Relaxed structures: Ca2ScAg3

In Ca2ScAg3, one Ag atom in 12 (14-fold site) was replaced by Cd or In. All runs used one cell of 24 atoms, in which the atoms and the lattice relaxed.

Ca2ScAg3 (P4/mmm), relaxed in r2SCAN:
{"group": "P4/mmm", "cell": {"a": 3.564, "c": 10.923}, "sites": [["Ag", "1d", 0.5, 0.5, 0.5], ["Ag", "2h", 0.5, 0.5, 0.1385], ["Ca", "2g", 0, 0, 0.3238], ["Sc", "1a", 0, 0, 0]]}

Ca2ScAg3 (P4/mmm), relaxed in PBEsol:
{"group": "P4/mmm", "cell": {"a": 3.522, "c": 10.822}, "sites": [["Ag", "1d", 0.5, 0.5, 0.5], ["Ag", "2h", 0.5, 0.5, 0.1386], ["Ca", "2g", 0, 0, 0.3241], ["Sc", "1a", 0, 0, 0]]}

Ca2ScAg3 (P4/mmm), relaxed in r2SCAN+D3(BJ)-ATM:
{"group": "P4/mmm", "cell": {"a": 3.54, "c": 10.869}, "sites": [["Ag", "1d", 0.5, 0.5, 0.5], ["Ag", "2h", 0.5, 0.5, 0.1393], ["Ca", "2g", 0, 0, 0.324], ["Sc", "1a", 0, 0, 0]]}

Ca2ScAg3 (P4/mmm), relaxed in HSE06:
{"group": "P4/mmm", "cell": {"a": 3.603, "c": 11.067}, "sites": [["Ag", "1d", 0.5, 0.5, 0.5], ["Ag", "2h", 0.5, 0.5, 0.1371], ["Ca", "2g", 0, 0, 0.3218], ["Sc", "1a", 0, 0, 0]]}

Ca2ScAg3 (P4/mmm), relaxed in HISS:
{"group": "P4/mmm", "cell": {"a": 3.619, "c": 11.071}, "sites": [["Ag", "1d", 0.5, 0.5, 0.5], ["Ag", "2h", 0.5, 0.5, 0.1367], ["Ca", "2g", 0, 0, 0.3209], ["Sc", "1a", 0, 0, 0]]}

Cd substituting for Ag (14-fold site) in Ca2ScAg3 (P4/mmm), 1 in 12, relaxed in r2SCAN:
{"group": "I4/mmm", "cell": {"a": 7.141, "c": 21.961}, "sites": [["Ag", "2a", 0, 0, 0], ["Ag", "4c", 0, 0.5, 0], ["Ag", "4e", 0, 0, 0.1818], ["Ag", "4e", 0, 0, 0.3202], ["Ag", "8g", 0, 0.5, 0.1814], ["Ca", "16m", 0.2484, 0.2484, 0.0891], ["Cd", "2b", 0, 0, 0.5], ["Sc", "8f", 0.25, 0.25, 0.25]]}

Cd substituting for Ag (14-fold site) in Ca2ScAg3 (P4/mmm), 1 in 12, relaxed in PBEsol:
{"group": "I4/mmm", "cell": {"a": 7.058, "c": 21.748}, "sites": [["Ag", "2a", 0, 0, 0], ["Ag", "4c", 0, 0.5, 0], ["Ag", "4e", 0, 0, 0.1818], ["Ag", "4e", 0, 0, 0.3203], ["Ag", "8g", 0, 0.5, 0.1813], ["Ca", "16m", 0.2482, 0.2482, 0.089], ["Cd", "2b", 0, 0, 0.5], ["Sc", "8f", 0.25, 0.25, 0.25]]}

Cd substituting for Ag (14-fold site) in Ca2ScAg3 (P4/mmm), 1 in 12, relaxed in r2SCAN+D3(BJ)-ATM:
{"group": "I4/mmm", "cell": {"a": 7.093, "c": 21.843}, "sites": [["Ag", "2a", 0, 0, 0], ["Ag", "4c", 0, 0.5, 0], ["Ag", "4e", 0, 0, 0.1814], ["Ag", "4e", 0, 0, 0.3207], ["Ag", "8g", 0, 0.5, 0.181], ["Ca", "16m", 0.2484, 0.2484, 0.089], ["Cd", "2b", 0, 0, 0.5], ["Sc", "8f", 0.25, 0.25, 0.25]]}

Cd substituting for Ag (14-fold site) in Ca2ScAg3 (P4/mmm), 1 in 12, relaxed in HSE06:
{"group": "I4/mmm", "cell": {"a": 7.221, "c": 22.231}, "sites": [["Ag", "2a", 0, 0, 0], ["Ag", "4c", 0, 0.5, 0], ["Ag", "4e", 0, 0, 0.1824], ["Ag", "4e", 0, 0, 0.3197], ["Ag", "8g", 0, 0.5, 0.1821], ["Ca", "16m", 0.2488, 0.2488, 0.0901], ["Cd", "2b", 0, 0, 0.5], ["Sc", "8f", 0.25, 0.25, 0.25]]}

Cd substituting for Ag (14-fold site) in Ca2ScAg3 (P4/mmm), 1 in 12, relaxed in HISS:
{"group": "I4/mmm", "cell": {"a": 7.248, "c": 22.259}, "sites": [["Ag", "2a", 0, 0, 0], ["Ag", "4c", 0, 0.5, 0], ["Ag", "4e", 0, 0, 0.1825], ["Ag", "4e", 0, 0, 0.3194], ["Ag", "8g", 0, 0.5, 0.1823], ["Ca", "16m", 0.2489, 0.2489, 0.0904], ["Cd", "2b", 0, 0, 0.5], ["Sc", "8f", 0.25, 0.25, 0.25]]}

In substituting for Ag (14-fold site) in Ca2ScAg3 (P4/mmm), 1 in 12, relaxed in r2SCAN:
{"group": "I4/mmm", "cell": {"a": 7.113, "c": 22.196}, "sites": [["Ag", "2a", 0, 0, 0], ["Ag", "4c", 0, 0.5, 0], ["Ag", "4e", 0, 0, 0.1816], ["Ag", "4e", 0, 0, 0.3194], ["Ag", "8g", 0, 0.5, 0.1817], ["Ca", "16m", 0.2485, 0.2485, 0.0901], ["In", "2b", 0, 0, 0.5], ["Sc", "8f", 0.25, 0.25, 0.25]]}

In substituting for Ag (14-fold site) in Ca2ScAg3 (P4/mmm), 1 in 12, relaxed in PBEsol:
{"group": "I4/mmm", "cell": {"a": 7.03, "c": 21.974}, "sites": [["Ag", "2a", 0, 0, 0], ["Ag", "4c", 0, 0.5, 0], ["Ag", "4e", 0, 0, 0.1817], ["Ag", "4e", 0, 0, 0.3198], ["Ag", "8g", 0, 0.5, 0.1816], ["Ca", "16m", 0.2481, 0.2481, 0.0899], ["In", "2b", 0, 0, 0.5], ["Sc", "8f", 0.25, 0.25, 0.25]]}

In substituting for Ag (14-fold site) in Ca2ScAg3 (P4/mmm), 1 in 12, relaxed in r2SCAN+D3(BJ)-ATM:
{"group": "I4/mmm", "cell": {"a": 7.065, "c": 22.083}, "sites": [["Ag", "2a", 0, 0, 0], ["Ag", "4c", 0, 0.5, 0], ["Ag", "4e", 0, 0, 0.1812], ["Ag", "4e", 0, 0, 0.3199], ["Ag", "8g", 0, 0.5, 0.1813], ["Ca", "16m", 0.2484, 0.2484, 0.0899], ["In", "2b", 0, 0, 0.5], ["Sc", "8f", 0.25, 0.25, 0.25]]}

In substituting for Ag (14-fold site) in Ca2ScAg3 (P4/mmm), 1 in 12, relaxed in HSE06:
{"group": "I4/mmm", "cell": {"a": 7.18, "c": 22.502}, "sites": [["Ag", "2a", 0, 0, 0], ["Ag", "4c", 0, 0.5, 0], ["Ag", "4e", 0, 0, 0.1818], ["Ag", "4e", 0, 0, 0.3187], ["Ag", "8g", 0, 0.5, 0.1823], ["Ca", "16m", 0.2496, 0.2496, 0.0908], ["In", "2b", 0, 0, 0.5], ["Sc", "8f", 0.25, 0.25, 0.25]]}

In substituting for Ag (14-fold site) in Ca2ScAg3 (P4/mmm), 1 in 12, relaxed in HISS:
{"group": "I4/mmm", "cell": {"a": 7.21, "c": 22.492}, "sites": [["Ag", "2a", 0, 0, 0], ["Ag", "4c", 0, 0.5, 0], ["Ag", "4e", 0, 0, 0.1819], ["Ag", "4e", 0, 0, 0.3185], ["Ag", "8g", 0, 0.5, 0.1824], ["Ca", "16m", 0.25, 0.25, 0.0911], ["In", "2b", 0, 0, 0.5], ["Sc", "8f", 0.25, 0.25, 0.25]]}
